Crystal record: NaNiSnO4 (Pmc21)

The starting structure is that of LiFeSnO4 (Pmc21), with Fe replaced by Ni, and Li replaced by Na.

Method
VASP relaxed the atoms and the lattice in PBE+U, with PBE PAW potentials (O, Na_pv, Ni_pv, Sn_d), a 520 eV cutoff, Gaussian smearing of 0.05 eV, U = 6.2 eV on Ni d and 7×4×2 k-points along the computed cell's own vectors. r2SCAN was run once at that geometry, with no U, from the same starting spins. The spins are collinear and spin–orbit coupling is left out, so no moment has an orbital part. An atom's moment is the part within a sphere round it, so the atoms' moments needn't add up to the cell's. In a test, such moments on V to Ni lay typically 0.2 to 0.4 μB from measured ordered moments. In a test, a search of spin orders like the one below ended with antiparallel spins for three in four known antiferromagnets, and with parallel ones for seven in eight ferromagnets.

Computing times, on virtual CPUs of a shared server
Method | k-points | Work | Runs | Total CPU time
PBE+U (VASP) | 7×4×2 | 1 cell of 14 atoms, relaxed | 27 | 20 h
r2SCAN (VASP) | 7×4×2 | 1 cell of 14 atoms, fixed geometry | 1 | 34 min
A total includes any relaxation, mostly from another method's geometry, and further runs for band edges, spin states, other properties or references, whose cells and meshes can differ.

The PBE+U formation energy is against the pure elements, each relaxed by the same method but with no U on Ni. It includes the fitted corrections of Wang et al. (2021) that the Materials Project uses: −0.687 eV for each O and −2.541 eV for each Ni. In a test on known compounds, such values lay typically 0.05 eV per atom from measured enthalpies, and over 0.18 in one case of ten. It doesn't show whether the crystal is stable against other compounds.

Structure
The crystal is orthorhombic, Pmc21 (No. 26), with a = 3.048 Å, b = 5.726 Å, c = 10.337 Å. These and the sites are of the conventional cell, and the computed one has 14 atoms.

Element | Site | Position | Spin moment in PBE+U (μB) | Spin moment in r2SCAN (μB)
O | 2a | 0, 0.1394, 0.4388 | −0.19 | −0.06
O | 2a | 0, 0.5004, 0.3061 | −0.18 | −0.07
O | 2b | 1/2, 0.5072, 0.0478 | 0.07 | 0.15
O | 2b | 1/2, 0.0936, 0.7020 | −0.06 | −0.01
Na | 2b | 1/2, 0.1764, 0.9316 | 0.00 | 0.00
Ni | 2b | 1/2, 0.3218, 0.3699 | 1.39 | 0.96
Sn | 2a | 0, 0.7015, 0.1329 | 0.00 | 0.00

Results
Net spin moment of the 14-atom cell: PBE+U gives 2.00 μB, r2SCAN gives 2.00 μB
Formation energy: PBE+U gives −1.609 eV/atom
Volume: PBE+U gives 12.88 Å³ per atom

In PBE+U the state given has parallel spins, and a gap at the computed k-points. Its spins started with sizes of 1 μB on Ni. The crystal was first relaxed from a start with parallel spins, and two other patterns of signs were then tried at that geometry. The first state is the one given. The nearest other had antiparallel spins that cancel, and lay 2 meV per atom of Ni above it. So small a difference leaves the true order open. The same was done from high starting moments on Ni, which ended 52 meV per atom higher, with up to 2.1 μB on Ni. The relaxation kept the symmetry of the atoms and their starting spins. Any distortions of under 0.02 Å were then averaged out.